Relaxed structures: HfTi7N8

One point defect at a time was put into HfTi7N8: Ti vacancy (site 3 of 4); N interstitial. The perfect cell has 32 atoms. Its lattice was held, and the atoms relaxed.

HfTi7N8 (Cmmm), relaxed in r2SCAN:
{"group": "Cmmm", "cell": {"a": 6.055, "b": 8.547, "c": 6.051}, "sites": [["Hf", "2a", 0, 0, 0], ["N", "4i", 0, 0.2539, 0], ["N", "4j", 0, 0.2504, 0.5], ["N", "8o", 0.2461, 0.5, 0.2539], ["Ti", "2b", 0, 0.5, 0], ["Ti", "2c", 0, 0.5, 0.5], ["Ti", "2d", 0, 0, 0.5], ["Ti", "8m", 0.25, 0.25, 0.2573]]}

HfTi7N8 (Cmmm), relaxed in PBEsol:
{"group": "Cmmm", "cell": {"a": 6.014, "b": 8.492, "c": 6.009}, "sites": [["Hf", "2a", 0, 0, 0], ["N", "4i", 0, 0.2545, 0], ["N", "4j", 0, 0.2503, 0.5], ["N", "8o", 0.2455, 0.5, 0.2546], ["Ti", "2b", 0, 0.5, 0], ["Ti", "2c", 0, 0.5, 0.5], ["Ti", "2d", 0, 0, 0.5], ["Ti", "8m", 0.25, 0.25, 0.2563]]}

HfTi7N8 (Cmmm), relaxed in r2SCAN+SOC:
{"group": "Cmmm", "cell": {"a": 6.055, "b": 8.546, "c": 6.05}, "sites": [["Hf", "2a", 0, 0, 0], ["N", "4i", 0, 0.2538, 0], ["N", "4j", 0, 0.2504, 0.5], ["N", "8o", 0.2462, 0.5, 0.2538], ["Ti", "2b", 0, 0.5, 0], ["Ti", "2c", 0, 0.5, 0.5], ["Ti", "2d", 0, 0, 0.5], ["Ti", "8m", 0.25, 0.25, 0.2573]]}

A neutral Ti vacancy (site 3 of 4) in HfTi7N8 (Cmmm), 32-atom cell, relaxed in r2SCAN:
{"group": "Immm", "cell": {"a": 6.055, "b": 8.547, "c": 12.101}, "sites": [["Hf", "4i", 0, 0, 0.2461], ["N", "4g", 0, 0.2535, 0], ["N", "4h", 0, 0.2511, 0.5], ["N", "8l", 0, 0.2542, 0.249], ["N", "8m", 0.2351, 0.5, 0.3715], ["N", "8m", 0.249, 0.5, 0.1223], ["Ti", "2b", 0, 0.5, 0.5], ["Ti", "2c", 0, 0, 0.5], ["Ti", "2d", 0, 0.5, 0], ["Ti", "4j", 0, 0.5, 0.2422], ["Ti", "16o", 0.2461, 0.2427, 0.1189]]}

A neutral Ti vacancy (site 3 of 4) in HfTi7N8 (Cmmm), 32-atom cell, relaxed in PBEsol:
{"group": "Immm", "cell": {"a": 6.014, "b": 8.492, "c": 12.018}, "sites": [["Hf", "4i", 0, 0, 0.2463], ["N", "4g", 0, 0.2523, 0], ["N", "4h", 0, 0.2509, 0.5], ["N", "8l", 0, 0.2548, 0.2491], ["N", "8m", 0.2356, 0.5, 0.3726], ["N", "8m", 0.2484, 0.5, 0.122], ["Ti", "2b", 0, 0.5, 0.5], ["Ti", "2c", 0, 0, 0.5], ["Ti", "2d", 0, 0.5, 0], ["Ti", "4j", 0, 0.5, 0.2431], ["Ti", "16o", 0.2464, 0.2436, 0.1196]]}

A neutral Ti vacancy (site 3 of 4) in HfTi7N8 (Cmmm), 32-atom cell, relaxed in r2SCAN+SOC:
{"group": "Immm", "cell": {"a": 6.055, "b": 8.546, "c": 12.1}, "sites": [["Hf", "4i", 0, 0, 0.2461], ["N", "4g", 0, 0.2535, 0], ["N", "4h", 0, 0.2511, 0.5], ["N", "8l", 0, 0.2541, 0.249], ["N", "8m", 0.2351, 0.5, 0.3715], ["N", "8m", 0.2491, 0.5, 0.1223], ["Ti", "2b", 0, 0.5, 0.5], ["Ti", "2c", 0, 0, 0.5], ["Ti", "2d", 0, 0.5, 0], ["Ti", "4j", 0, 0.5, 0.2422], ["Ti", "16o", 0.2461, 0.2427, 0.1189]]}

A neutral N interstitial in HfTi7N8 (Cmmm), 32-atom cell, relaxed in r2SCAN:
{"group": "Imm2", "cell": {"a": 6.055, "b": 12.101, "c": 8.547}, "sites": [["Hf", "2a", 0, 0, 0.008], ["Hf", "2b", 0, 0.5, 0.997], ["N", "2a", 0, 0, 0.7466], ["N", "2b", 0, 0.5, 0.2516], ["N", "2b", 0, 0.5, 0.7432], ["N", "4c", 0.1115, 0, 0.2559], ["N", "4d", 0, 0.2392, 0.7484], ["N", "4d", 0, 0.2495, 0.2487], ["N", "8e", 0.2433, 0.3728, 0.498], ["N", "8e", 0.25, 0.372, 0.9998], ["Ti", "2a", 0, 0, 0.4888], ["Ti", "2b", 0, 0.5, 0.4988], ["Ti", "4d", 0, 0.2465, 0.4921], ["Ti", "4d", 0, 0.2478, 0.0049], ["Ti", "8e", 0.2289, 0.3604, 0.7461], ["Ti", "8e", 0.2489, 0.1274, 0.7501]]}

A neutral N interstitial in HfTi7N8 (Cmmm), 32-atom cell, relaxed in PBEsol:
{"group": "Imm2", "cell": {"a": 6.014, "b": 12.018, "c": 8.492}, "sites": [["Hf", "2a", 0, 0, 0.0078], ["Hf", "2b", 0, 0.5, 0.9967], ["N", "2a", 0, 0, 0.7459], ["N", "2b", 0, 0.5, 0.252], ["N", "2b", 0, 0.5, 0.7426], ["N", "4c", 0.1116, 0, 0.2567], ["N", "4d", 0, 0.2386, 0.7485], ["N", "4d", 0, 0.25, 0.2485], ["N", "8e", 0.2428, 0.3725, 0.4981], ["N", "8e", 0.2494, 0.1283, 0.4995], ["Ti", "2a", 0, 0, 0.4903], ["Ti", "2b", 0, 0.5, 0.4987], ["Ti", "4d", 0, 0.2468, 0.4933], ["Ti", "4d", 0, 0.2479, 0.0035], ["Ti", "8e", 0.2294, 0.3599, 0.746], ["Ti", "8e", 0.2499, 0.1266, 0.7501]]}

A neutral N interstitial in HfTi7N8 (Cmmm), 32-atom cell, relaxed in r2SCAN+SOC:
{"group": "Imm2", "cell": {"a": 6.055, "b": 12.1, "c": 8.546}, "sites": [["Hf", "2a", 0, 0, 0.008], ["Hf", "2b", 0, 0.5, 0.997], ["N", "2a", 0, 0, 0.7467], ["N", "2b", 0, 0.5, 0.2515], ["N", "2b", 0, 0.5, 0.7433], ["N", "4c", 0.1115, 0, 0.2559], ["N", "4d", 0, 0.2392, 0.7484], ["N", "4d", 0, 0.2495, 0.2487], ["N", "8e", 0.2434, 0.3729, 0.498], ["N", "8e", 0.2499, 0.372, 0.9998], ["Ti", "2a", 0, 0, 0.4887], ["Ti", "2b", 0, 0.5, 0.4988], ["Ti", "4d", 0, 0.2465, 0.4921], ["Ti", "4d", 0, 0.2478, 0.0049], ["Ti", "8e", 0.2289, 0.3604, 0.7461], ["Ti", "8e", 0.2489, 0.1274, 0.7501]]}
